Relaxed structures: MgRh2Si

Films of MgRh2Si with (110) faces were cut to different thicknesses. Each has the bulk's composition, and bare surfaces. Indices refer to the conventional cell of the ordered crystal (Fm-3m). The in-plane lattice was held at the bulk's, and all atoms relaxed.

MgRh2Si (Fm-3m), relaxed in r2SCAN+D3(BJ):
{"group": "Fm-3m", "cell": {"a": 5.919}, "sites": [["Mg", "4a", 0, 0, 0], ["Rh", "8c", 0.25, 0.25, 0.25], ["Si", "4b", 0, 0, 0.5]]}

The (110) surface of MgRh2Si (Fm-3m), 4.2 Å film, relaxed in r2SCAN:
8
Lattice="4.2084 0 0 0 5.9515 0 0 0 15.0999" pbc="T T F"
Mg 2.104 2.976 6.045
Rh 0 1.355 6.632
Rh 0 4.596 6.632
Si 2.104 0 6.707
Si 0 2.976 8.393
Rh 2.104 1.62 8.467
Rh 2.104 4.331 8.467
Mg 0 0 9.055

The (110) surface of MgRh2Si (Fm-3m), 4.2 Å film, relaxed in PBEsol:
8
Lattice="4.1997 0 0 0 5.9393 0 0 0 15.0999" pbc="T T F"
Mg 2.1 2.97 6.026
Rh 0 1.349 6.639
Rh 0 4.591 6.639
Si 2.1 0 6.704
Si 0 2.97 8.396
Rh 2.1 1.621 8.461
Rh 2.1 4.318 8.461
Mg 0 0 9.074

The (110) surface of MgRh2Si (Fm-3m), 4.2 Å film, relaxed in r2SCAN+D3(BJ):
8
Lattice="4.1853 0 0 0 5.9189 0 0 0 15.0999" pbc="T T F"
Mg 2.093 2.959 6.03
Rh 0 1.353 6.629
Rh 0 4.566 6.629
Si 2.093 0 6.697
Si 0 2.959 8.403
Rh 2.093 1.606 8.471
Rh 2.093 4.313 8.471
Mg 0 0 9.07

The (110) surface of MgRh2Si (Fm-3m), 6.3 Å film, relaxed in r2SCAN:
12
Lattice="4.2084 0 0 0 5.9515 0 0 0 17.1999" pbc="T T F"
Mg 2.104 2.976 6.061
Si 2.104 0 6.65
Rh 0 1.441 6.615
Rh 0 4.511 6.615
Mg 0 0 8.6
Rh 2.104 1.571 8.6
Si 0 2.976 8.6
Rh 2.104 4.38 8.6
Si 2.104 0 10.55
Rh 0 1.441 10.585
Rh 0 4.511 10.585
Mg 2.104 2.976 11.139

The (110) surface of MgRh2Si (Fm-3m), 6.3 Å film, relaxed in PBEsol:
12
Lattice="4.1997 0 0 0 5.9393 0 0 0 17.1999" pbc="T T F"
Mg 2.1 2.97 6.036
Rh 0 1.439 6.618
Rh 0 4.5 6.618
Si 2.1 0 6.658
Mg 0 0 8.6
Rh 2.1 1.575 8.6
Si 0 2.97 8.6
Rh 2.1 4.365 8.6
Si 2.1 0 10.542
Rh 0 1.439 10.582
Rh 0 4.5 10.582
Mg 2.1 2.97 11.164

The (110) surface of MgRh2Si (Fm-3m), 6.3 Å film, relaxed in r2SCAN+D3(BJ):
12
Lattice="4.1853 0 0 0 5.9189 0 0 0 17.1999" pbc="T T F"
Mg 2.093 2.959 6.045
Si 2.093 0 6.645
Rh 0 1.434 6.612
Rh 0 4.485 6.612
Mg 0 0 8.6
Rh 2.093 1.564 8.6
Si 0 2.959 8.6
Rh 2.093 4.355 8.6
Si 2.093 0 10.554
Rh 0 1.434 10.588
Rh 0 4.485 10.588
Mg 2.093 2.959 11.155

The (110) surface of MgRh2Si (Fm-3m), 8.4 Å film, relaxed in r2SCAN:
16
Lattice="4.2084 0 0 0 5.9515 0 0 0 19.2998" pbc="T T F"
Mg 2.104 2.976 6.04
Si 2.104 0 6.584
Rh 0 1.429 6.617
Rh 0 4.523 6.617
Si 0 2.976 8.532
Rh 2.104 1.514 8.584
Rh 2.104 4.437 8.584
Mg 0 0 8.664
Mg 2.104 2.976 10.636
Rh 0 1.461 10.715
Rh 0 4.49 10.715
Si 2.104 0 10.768
Rh 2.104 1.547 12.682
Si 0 2.976 12.716
Rh 2.104 4.404 12.682
Mg 0 0 13.26

The (110) surface of MgRh2Si (Fm-3m), 8.4 Å film, relaxed in PBEsol:
16
Lattice="4.1997 0 0 0 5.9393 0 0 0 19.2998" pbc="T T F"
Mg 2.1 2.97 6.017
Si 2.1 0 6.593
Rh 0 1.427 6.624
Rh 0 4.513 6.624
Si 0 2.97 8.541
Rh 2.1 1.514 8.582
Rh 2.1 4.425 8.582
Mg 0 0 8.668
Mg 2.1 2.97 10.631
Rh 0 1.455 10.718
Rh 0 4.484 10.718
Si 2.1 0 10.759
Rh 2.1 1.543 12.675
Si 0 2.97 12.707
Rh 2.1 4.396 12.675
Mg 0 0 13.282

The (110) surface of MgRh2Si (Fm-3m), 8.4 Å film, relaxed in r2SCAN+D3(BJ):
16
Lattice="4.1853 0 0 0 5.9189 0 0 0 19.2998" pbc="T T F"
Mg 2.093 2.959 6.03
Si 2.093 0 6.582
Rh 0 1.423 6.62
Rh 0 4.496 6.62
Si 0 2.959 8.541
Rh 2.093 1.507 8.587
Rh 2.093 4.412 8.587
Mg 0 0 8.664
Mg 2.093 2.959 10.635
Rh 0 1.452 10.713
Rh 0 4.467 10.713
Si 2.093 0 10.759
Rh 2.093 1.536 12.68
Si 0 2.959 12.718
Rh 2.093 4.383 12.68
Mg 0 0 13.27

The (110) surface of MgRh2Si (Fm-3m), 10.5 Å film, relaxed in r2SCAN:
20
Lattice="4.2084 0 0 0 5.9515 0 0 0 21.3997" pbc="T T F"
Mg 2.104 2.976 6.023
Si 2.104 0 6.584
Rh 0 1.42 6.622
Rh 0 4.531 6.622
Si 0 2.976 8.492
Rh 2.104 1.525 8.598
Rh 2.104 4.427 8.598
Mg 0 0 8.673
Si 2.104 0 10.7
Rh 0 1.514 10.7
Mg 2.104 2.976 10.7
Rh 0 4.438 10.7
Mg 0 0 12.727
Rh 2.104 1.525 12.801
Rh 2.104 4.427 12.801
Si 0 2.976 12.908
Si 2.104 0 14.816
Rh 0 1.42 14.777
Rh 0 4.531 14.777
Mg 2.104 2.976 15.377

The (110) surface of MgRh2Si (Fm-3m), 10.5 Å film, relaxed in PBEsol:
20
Lattice="4.1997 0 0 0 5.9393 0 0 0 21.3997" pbc="T T F"
Mg 2.1 2.97 6.009
Si 2.1 0 6.596
Rh 0 1.417 6.63
Rh 0 4.522 6.63
Si 0 2.97 8.5
Rh 2.1 1.525 8.599
Rh 2.1 4.414 8.599
Mg 0 0 8.678
Si 2.1 0 10.7
Rh 0 1.512 10.7
Mg 2.1 2.97 10.7
Rh 0 4.428 10.7
Mg 0 0 12.721
Rh 2.1 1.525 12.801
Rh 2.1 4.414 12.801
Si 0 2.97 12.899
Si 2.1 0 14.804
Rh 0 1.417 14.77
Rh 0 4.522 14.77
Mg 2.1 2.97 15.39

The (110) surface of MgRh2Si (Fm-3m), 10.5 Å film, relaxed in r2SCAN+D3(BJ):
20
Lattice="4.1853 0 0 0 5.9189 0 0 0 21.3997" pbc="T T F"
Mg 2.093 2.959 6.018
Si 2.093 0 6.587
Rh 0 1.415 6.629
Rh 0 4.504 6.629
Si 0 2.959 8.504
Rh 2.093 1.517 8.606
Rh 2.093 4.402 8.606
Mg 0 0 8.677
Si 2.093 0 10.7
Rh 0 1.503 10.7
Mg 2.093 2.959 10.7
Rh 0 4.415 10.7
Mg 0 0 12.723
Rh 2.093 1.517 12.794
Rh 2.093 4.402 12.794
Si 0 2.959 12.896
Si 2.093 0 14.812
Rh 0 1.415 14.771
Rh 0 4.504 14.771
Mg 2.093 2.959 15.382
